Relaxed structures: InGaN2

Biaxial strain was applied to InGaN2 in the (0001) plane. Positive strain is tensile. Indices refer to the conventional cell of the ordered crystal (P3m1). The atoms and the rest of the lattice relaxed, so that the only stress is the imposed one.

InGaN2 (P3m1), -2.4% biaxial strain in the (0001) plane, relaxed in PBEsol (VASP):
{"group": "P3m1", "cell": {"a": 3.274, "c": 11.16}, "sites": [["Ga", "1a", 0, 0, 0.2638], ["Ga", "1c", "2/3", "1/3", 0.4934], ["In", "1a", 0, 0, 0.7437], ["In", "1c", "2/3", "1/3", 0.0142], ["N", "1a", 0, 0, 0.4376], ["N", "1a", 0, 0, 0.9343], ["N", "1c", "2/3", "1/3", 0.208], ["N", "1c", "2/3", "1/3", 0.6649]]}

InGaN2 (P3m1), -1.2% biaxial strain in the (0001) plane, relaxed in PBEsol (VASP):
{"group": "P3m1", "cell": {"a": 3.314, "c": 11.081}, "sites": [["Ga", "1a", 0, 0, 0.2631], ["Ga", "1c", "2/3", "1/3", 0.493], ["In", "1a", 0, 0, 0.7426], ["In", "1c", "2/3", "1/3", 0.0129], ["N", "1a", 0, 0, 0.4384], ["N", "1a", 0, 0, 0.9353], ["N", "1c", "2/3", "1/3", 0.2086], ["N", "1c", "2/3", "1/3", 0.6661]]}

InGaN2 (P3m1), +1.2% biaxial strain in the (0001) plane, relaxed in PBEsol (VASP):
{"group": "P3m1", "cell": {"a": 3.394, "c": 10.921}, "sites": [["Ga", "1a", 0, 0, 0.2618], ["Ga", "1c", "2/3", "1/3", 0.4921], ["In", "1a", 0, 0, 0.7404], ["In", "1c", "2/3", "1/3", 0.0102], ["N", "1a", 0, 0, 0.4401], ["N", "1a", 0, 0, 0.9371], ["N", "1c", "2/3", "1/3", 0.2096], ["N", "1c", "2/3", "1/3", 0.6686]]}

InGaN2 (P3m1), +2.4% biaxial strain in the (0001) plane, relaxed in PBEsol (VASP):
{"group": "P3m1", "cell": {"a": 3.435, "c": 10.84}, "sites": [["Ga", "1a", 0, 0, 0.2612], ["Ga", "1c", "2/3", "1/3", 0.4916], ["In", "1a", 0, 0, 0.7392], ["In", "1c", "2/3", "1/3", 0.0089], ["N", "1a", 0, 0, 0.4409], ["N", "1a", 0, 0, 0.9381], ["N", "1c", "2/3", "1/3", 0.2102], ["N", "1c", "2/3", "1/3", 0.6699]]}

InGaN2 (P3m1), +2.4% biaxial strain in the (0001) plane, other dimensions held, relaxed in PBEsol (VASP):
{"group": "P3m1", "cell": {"a": 3.435, "c": 11.002}, "sites": [["Ga", "1a", 0, 0, 0.2619], ["Ga", "1c", "2/3", "1/3", 0.4925], ["In", "1a", 0, 0, 0.74], ["In", "1c", "2/3", "1/3", 0.0095], ["N", "1a", 0, 0, 0.4402], ["N", "1a", 0, 0, 0.9373], ["N", "1c", "2/3", "1/3", 0.2094], ["N", "1c", "2/3", "1/3", 0.6692]]}
